Relaxed structures: Nb2CrFe

Films of Nb2CrFe with (110) faces were cut to different thicknesses. Each has the bulk's composition, and bare surfaces. The in-plane lattice was held at the bulk's, and all atoms relaxed.

The (110) surface of Nb2CrFe (P4/mmm), 4.3 Å film, spin-polarized, relaxed in PBEsol (VASP):
8
Lattice="6.0502 0 0 0 4.3042 0 0 0 15.1523" pbc="T T F"
Nb 1.506 0 6.461
Nb 4.544 0 6.461
Cr 3.025 2.152 6.731
Fe 0 2.152 6.796
Fe 0 0 8.356
Cr 3.025 0 8.421
Nb 1.506 2.152 8.692
Nb 4.544 2.152 8.692

The (110) surface of Nb2CrFe (P4/mmm), 6.5 Å film, spin-polarized, relaxed in PBEsol (VASP):
12
Lattice="6.0502 0 0 0 4.3042 0 0 0 17.3047" pbc="T T F"
Nb 1.522 0 6.45
Nb 4.529 0 6.45
Cr 3.025 2.152 6.599
Fe 0 2.152 6.698
Fe 0 0 8.652
Cr 3.025 0 8.652
Nb 1.504 2.152 8.652
Nb 4.546 2.152 8.652
Fe 0 2.152 10.607
Cr 3.025 2.152 10.706
Nb 1.522 0 10.854
Nb 4.529 0 10.854

The (110) surface of Nb2CrFe (P4/mmm), 8.6 Å film, spin-polarized, relaxed in PBEsol (VASP):
16
Lattice="6.0502 0 0 0 4.3042 0 0 0 19.457" pbc="T T F"
Nb 1.528 0 6.471
Nb 4.522 0 6.471
Cr 3.025 2.152 6.595
Fe 0 2.152 6.717
Fe 0 0 8.633
Cr 3.025 0 8.605
Nb 1.509 2.152 8.649
Nb 4.541 2.152 8.649
Nb 1.509 0 10.808
Nb 4.541 0 10.808
Fe 0 2.152 10.824
Cr 3.025 2.152 10.852
Fe 0 0 12.74
Cr 3.025 0 12.862
Nb 1.528 2.152 12.986
Nb 4.522 2.152 12.986
